Computed properties of Sr2ZrAu3Sb4 (P-4m2)

Sr2ZrAu3Sb4 was modelled from Sr2ZrPd3Sb4 (P-4m2) by replacing Pd by Au.

Our DFT code relaxed the cell in PBEsol, with our DFT code's soft PAW datasets, plane waves to 420 eV, Gaussian smearing of 0.1 eV. A copy was also relaxed with the hybrid HSE06 (our DFT code), the machine-learned potential MACE-MPA-0 and r2SCAN (our DFT code).

Computing times, on virtual CPUs of a shared AMD EPYC server
Method | k-points | One run
PBEsol (our DFT code) | 7×7×3 | 44 s on 1 CPU
r2SCAN (our DFT code) | 7×7×3 | 44 s on 1 CPU
HSE06 (our DFT code) | 7×7×3 | 54 s on 8 CPUs
HISS (our DFT code) | 7×7×3 | 65 s on 8 CPUs
MACE-MPA-0 | n/a | under 1 s on 1 CPU
One run is the wall time to compute the 10-atom cell from scratch, at fixed geometry with those k-points, plus any analysis of its bands, orbitals and charges, which differs between methods.

A machine-learned potential finds that this structure, once disturbed, distorts and gains at least 7 meV per atom. PBEsol: This metal's shear constants change too much with the k-mesh or smearing to give. HSE06 tends to make a metal's bands too wide and its moments too large, so a GGA is often nearer to measurement. The density of states is a broadened average over interpolated bands, and can be 20% or more from the value at the Fermi level itself.

The crystal is tetragonal, P-4m2 (No. 115), with a = 4.537 Å, c = 12.362 Å. Its sites are Sr 2g (0, 1/2, 0.2578); Zr 1a (0, 0, 0); Au 1b (1/2, 1/2, 0), 2g (1/2, 0, 0.3562); Sb 1c (1/2, 1/2, 1/2), 1d (0, 0, 1/2), 2g (1/2, 0, 0.1396).

At 0 K, PBEsol finds no imaginary vibration at the zone centre, though optPBE-vdW in the program VASP finds a vibration that is very soft or unstable.

Property | PBEsol | HSE06 | MACE-MPA-0 | r2SCAN
Formation energy (eV/atom) | −0.578 | −0.609 | −0.574 | −0.618
Volume per atom (Å³) | 25.45 | 26.09 | 26.52 | 26.23
Bulk modulus (GPa) | 74 | n/a | 62 | n/a
Density of states at E_F (states/eV per atom) | 0.47 | 0.38 | n/a | 0.45
Highest phonon at Γ (cm⁻¹) | 209 | n/a | 169 | 207

It has no band gap in PBEsol. It has none in HSE06 or HISS either.